Relaxed structures: Na2HCl

In strained Na2HCl, one Cl atom in 7 was replaced by S, Se or Te. All runs used one cell of 28 atoms, in which the atoms and the lattice normal to the strained plane relaxed.

Na2HCl (R-3m), under -0.8% of biaxial strain in the (0001) plane ({111} on the underlying cubic axes), relaxed in PBEsol (VASP):
{"group": "R-3m", "cell": {"a": 3.692, "c": 18.394}, "sites": [["Cl", "3b", 0, 0, 0.5], ["H", "3a", 0, 0, 0], ["Na", "6c", 0, 0, 0.2597]]}

S substituting for Cl in Na2HCl (R-3m), under -0.8% of biaxial strain in the (0001) plane ({111} on the underlying cubic axes), 1 in 7, spin-polarized, relaxed in PBEsol (VASP):
{"group": "R-3", "cell": {"a": 9.768, "c": 18.535}, "sites": [["Cl", "18f", 0.0486, 0.2385, 0.1671], ["H", "3a", 0, 0, 0], ["H", "18f", 0.0484, 0.241, 0.6682], ["Na", "6c", 0, 0, 0.2598], ["Na", "18f", 0.0464, 0.2381, 0.4058], ["Na", "18f", 0.0476, 0.2377, 0.9257], ["S", "3b", 0, 0, 0.5]]}

Se substituting for Cl in Na2HCl (R-3m), under -0.8% of biaxial strain in the (0001) plane ({111} on the underlying cubic axes), 1 in 7, spin-polarized, relaxed in PBEsol (VASP):
{"group": "R-3", "cell": {"a": 9.768, "c": 18.702}, "sites": [["Cl", "18f", 0.0487, 0.2383, 0.1679], ["H", "3a", 0, 0, 0], ["H", "18f", 0.05, 0.2435, 0.6689], ["Na", "6c", 0, 0, 0.2605], ["Na", "18f", 0.0454, 0.2445, 0.4035], ["Na", "18f", 0.0466, 0.2363, 0.925], ["Se", "3b", 0, 0, 0.5]]}

Te substituting for Cl in Na2HCl (R-3m), under -0.8% of biaxial strain in the (0001) plane ({111} on the underlying cubic axes), 1 in 7, spin-polarized, relaxed in PBEsol (VASP):
{"group": "R-3", "cell": {"a": 9.768, "c": 18.945}, "sites": [["Cl", "18f", 0.0468, 0.2348, 0.1695], ["H", "3a", 0, 0, 0], ["H", "18f", 0.0566, 0.2489, 0.6696], ["Na", "6c", 0, 0, 0.2635], ["Na", "18f", 0.043, 0.2335, 0.9241], ["Na", "18f", 0.0431, 0.2562, 0.4016], ["Te", "3b", 0, 0, 0.5]]}
